Crystal record: In4GaPSb4 (Cm)

The starting structure is that of InSb (F-43m), with 1/5 of the In replaced by Ga and 1/5 of the Sb replaced by P in one ordered arrangement.

How was it computed?
Structure relaxed by PBE in the program Quantum ESPRESSO. Relaxed separately: the machine-learned potential PET-MAD-S 1.6+D3(BJ) and r2SCAN (VASP).

Computing times, on virtual CPUs of a shared server
Method | k-points | One run
PBE (Quantum ESPRESSO) | 5×5×5 | 4.6 min on 16 CPUs
r2SCAN (VASP) | 5×5×5 | not given
PET-MAD-S 1.6+D3(BJ) | n/a | under 1 s on 1 CPU
One run is the wall time to compute the 10-atom cell from scratch, at fixed geometry with those k-points, plus any analysis of its bands, orbitals and charges, which differs between methods.

The formation energy's elemental references include orthorhombic P.

What does the calculation predict?
Method | Formation energy (eV/atom) | Volume per atom (Å³) | Bulk modulus (GPa)
PBE | −0.133 | 32.87 | n/a
PET-MAD-S 1.6+D3(BJ) | −0.215 | 31.15 | 49
r2SCAN | n/a | 31.84 | n/a

It has no band gap in PBE.

What is known of its stability?
At 0 K, PET-MAD-S 1.6+D3(BJ) finds no imaginary vibration in a supercell of 80 atoms.

Where are the atoms?
data_In4GaPSb4
_symmetry_space_group_name_H-M 'Cm'
_symmetry_Int_Tables_number 8
_cell_length_a 15.036
_cell_length_b 4.539
_cell_length_c 11.097
_cell_angle_alpha 90
_cell_angle_beta 119.77
_cell_angle_gamma 90
loop_
_atom_site_label
_atom_site_fract_x
_atom_site_fract_y
_atom_site_fract_z
P1 0.404 0 0.8549
Ga1 0.5963 0 0.3961
In1 0.9906 0 0.9857
In2 0.7992 0 0.2055
In3 0.4009 0 0.6191
In4 0.2141 0 0.795
Sb1 0.7931 0 0.4583
Sb2 0.6003 0 0.6408
Sb3 0.1977 0 0.0411
Sb4 0.0039 0 0.2536

Ga has 4 Sb at 2.68 to 2.72 Å.